Relaxed structures: NaNbO3

Films of NaNbO3 with (10-11) faces were cut to different thicknesses. Each has the bulk's composition, and bare surfaces. The in-plane lattice was held at the bulk's, and all atoms relaxed.

The (10-11) surface of NaNbO3 (R-3), 4.5 Å film, relaxed in PBE:
10
Lattice="6.1385 0.0015 0 -2.3622 4.8379 0 0 0 16.9202" pbc="T T F"
O 1.278 3.239 6.515
Na 1.246 0.741 6.919
O 3.998 3.377 7.617
Nb 2.017 3.939 7.972
O 5.466 0.862 8.211
O 3.036 0.293 8.709
Nb 4.123 2.055 8.948
O 2.142 2.617 9.303
Na 1.118 0.413 10.001
O -1.276 2.753 10.405

The (10-11) surface of NaNbO3 (R-3), 8.9 Å film, relaxed in PBE:
20
Lattice="6.1385 0.0015 0 -2.3622 4.8379 0 0 0 21.3921" pbc="T T F"
O 1.412 3.245 6.467
Na 1.178 0.906 6.884
O 3.972 3.454 7.763
Nb 2.003 4.057 7.93
O 2.966 0.501 8.315
O 5.445 1.017 8.364
Nb 4.066 2.114 9.099
O 2.028 2.835 9.364
Na 1.234 0.6 9.968
O -1.191 3.094 10.469
O 3.555 1.056 10.923
Na 1.13 3.55 11.424
O 0.336 1.315 12.028
Nb 4.437 2.038 12.293
O 3.058 3.134 13.028
O -0.601 3.649 13.077
Nb 0.361 0.093 13.462
O 4.531 0.697 13.629
Na 1.187 3.244 14.508
O 0.952 0.905 14.925

The (10-11) surface of NaNbO3 (R-3), 13.4 Å film, relaxed in PBE:
30
Lattice="6.1385 0.0015 0 -2.3622 4.8379 0 0 0 25.864" pbc="T T F"
O 1.38 3.227 6.475
Na 1.177 0.876 6.903
O 3.958 3.424 7.734
Nb 1.992 4.04 7.928
O 2.963 0.485 8.338
O 5.443 0.995 8.359
Nb 4.071 2.105 9.084
O 2.034 2.823 9.363
Na 1.215 0.631 10.05
O -1.146 3.102 10.423
O 3.562 1.085 10.938
Na 1.102 3.581 11.385
O 0.257 1.35 12.123
Nb 4.407 2.149 12.256
O 3.012 3.326 12.785
O -0.647 3.82 13.079
Nb 0.321 0.159 13.608
O 4.47 0.958 13.741
Na 1.263 3.565 14.479
O 1.165 1.223 14.926
O 3.511 4.044 15.441
Na 3.513 1.677 15.814
O 0.331 4.323 16.501
Nb 0.656 0.203 16.78
O 5.423 1.315 17.505
O 1.764 1.823 17.526
Nb 0.373 3.106 17.936
O -1.593 3.722 18.13
Na 3.55 1.433 18.961
O 0.985 3.919 19.389

The (10-11) surface of NaNbO3 (R-3), 17.9 Å film, relaxed in PBE:
40
Lattice="6.1385 0.0015 0 -2.3622 4.8379 0 0 0 30.3359" pbc="T T F"
O 1.378 3.225 6.477
Na 1.174 0.875 6.9
O 3.955 3.424 7.736
Nb 1.989 4.039 7.93
O 2.959 0.486 8.335
O 5.44 0.994 8.358
Nb 4.068 2.104 9.084
O 2.032 2.824 9.366
Na 1.216 0.625 10.04
O -1.149 3.098 10.425
O 3.558 1.08 10.936
Na 1.109 3.572 11.404
O 0.257 1.332 12.106
Nb 4.407 2.141 12.253
O 3.019 3.317 12.797
O -0.64 3.806 13.082
Nb 0.33 0.154 13.595
O 4.479 0.947 13.734
Na 1.234 3.597 14.562
O 1.209 1.233 14.888
O 3.519 4.072 15.448
Na 3.494 1.707 15.774
O 0.249 4.357 16.602
Nb 0.621 0.311 16.741
O 5.368 1.498 17.254
O 1.709 1.987 17.539
Nb 0.321 3.163 18.083
O -1.667 3.971 18.23
Na 3.619 1.732 18.932
O 1.17 4.224 19.4
O -0.262 2.205 19.911
Na 3.512 4.68 20.296
O 2.696 2.48 20.97
Nb 0.66 3.2 21.251
O -0.712 4.31 21.978
O 1.769 4.818 22.001
Nb 2.739 1.265 22.406
O 0.773 1.88 22.6
Na 3.555 4.429 23.436
O 3.35 2.079 23.859
